Crystal record: ZnCd2 (I4/mcm)

ZnCd2 was built from ZnIn2 (I4/mcm; itself made from Al2Cu by substitution) by replacing In by Cd.

PBE: plane-wave DFT (GPAW), gave the structure
PET-OMAD-S: machine-learned potential, relaxed for itself

Computing times, on virtual CPUs of a shared server
Method | k-points | One run
PBE (GPAW) | 8×8×8 | 3.6 min on 2 CPUs
PET-OMAD-S | n/a | under 1 s on 1 CPU
One run is the wall time to compute the 6-atom cell from scratch, at fixed geometry with those k-points, plus any analysis of its bands, orbitals and charges, which differs between methods.

The density of states is a broadened average over interpolated bands, and can be 20% or more from the value at the Fermi level itself.

data_ZnCd2
_symmetry_space_group_name_H-M 'I4/mcm'
_symmetry_Int_Tables_number 140
_cell_length_a 6.963
_cell_length_b 6.963
_cell_length_c 5.054
_cell_angle_alpha 90
_cell_angle_beta 90
_cell_angle_gamma 90
loop_
_atom_site_label
_atom_site_fract_x
_atom_site_fract_y
_atom_site_fract_z
Zn1 0 0 0.25
Cd1 0.1515 0.3485 0

At 0 K, PET-OMAD-S finds no imaginary vibration in a supercell of 48 atoms. In PBE it is unstable against its elements.

Formation energy (eV/atom): PBE gives 0.038, PET-OMAD-S gives 0.021
Volume per atom (Å³): PBE gives 20.42, PET-OMAD-S gives 18.97
Bulk modulus (GPa): PET-OMAD-S gives 64
Density of states at E_F (states/eV per atom): PBE gives 0.30

It has no band gap in PBE, and the states at the Fermi level are mainly Cd p, Zn p and Cd s.